Eu3Co3Zn (Cmcm)

The starting structure is that of Sm3Co3Ga (Cmcm), with Sm replaced by Eu, and Ga replaced by Zn.

VASP relaxed the atoms and the lattice in PBE+U, with PBE PAW potentials (Co, Zn, Eu), a 520 eV cutoff, Gaussian smearing of 0.1 eV, U = 6 eV on Eu f and 7×7×2 k-points along the computed cell's own vectors. The spins are collinear and spin–orbit coupling is left out, so no moment has an orbital part. An atom's moment is the part within a sphere round it, so the atoms' moments needn't add up to the cell's. In a test, such moments on V to Ni lay typically 0.2 to 0.4 μB from measured ordered moments.

Computing times, on virtual CPUs of a shared Intel Xeon server
Method | k-points | Work | Runs | Total CPU time
PBE+U (VASP) | 7×7×2 | 1 cell of 14 atoms, relaxed | 4 | 75 h
A total includes any relaxation, mostly from another method's geometry, and further runs for band edges, spin states, other properties or references, whose cells and meshes can differ.

The PBE+U formation energy is against the pure elements, each relaxed by the same method, and has no fitted corrections. In a test on known compounds, such values lay typically 0.05 eV per atom from measured enthalpies, and over 0.18 in one case of ten.

The crystal is orthorhombic, Cmcm (No. 63), with a = 4.446 Å, b = 10.749 Å, c = 12.803 Å. These and the sites are of the conventional cell, and the computed one has 14 atoms.

Element | Site | Position | Spin moment in PBE+U (μB)
Co | 8f | 0, 0.0555, 0.5833 | −1.15
Co | 4c | 0, 0.1458, 3/4 | −1.27
Zn | 4b | 0, 1/2, 0 | 0.05
Eu | 8f | 0, 0.2330, 0.1066 | 6.82
Eu | 4c | 0, 0.5266, 1/4 | 6.83

Property | Method and value
Net spin moment of the 14-atom cell | PBE+U gives 37.96 μB
Formation energy | PBE+U gives 0.057 eV/atom
Volume | PBE+U gives 21.86 Å³ per atom

In PBE+U the state given has antiparallel spins that don't cancel, and no gap or one of under 0.1 eV. Its spins started with sizes of 2.5 μB on Co and 7 μB on Eu. The crystal was relaxed from a start with the spin of Eu opposed to those of the 3d metals. No other order was tried, so the true one is left open. The relaxation kept the symmetry of the atoms and their starting spins. Any distortions of under 0.02 Å were then averaged out.

As the formation energy is positive, the crystal is unstable against its elements in this method.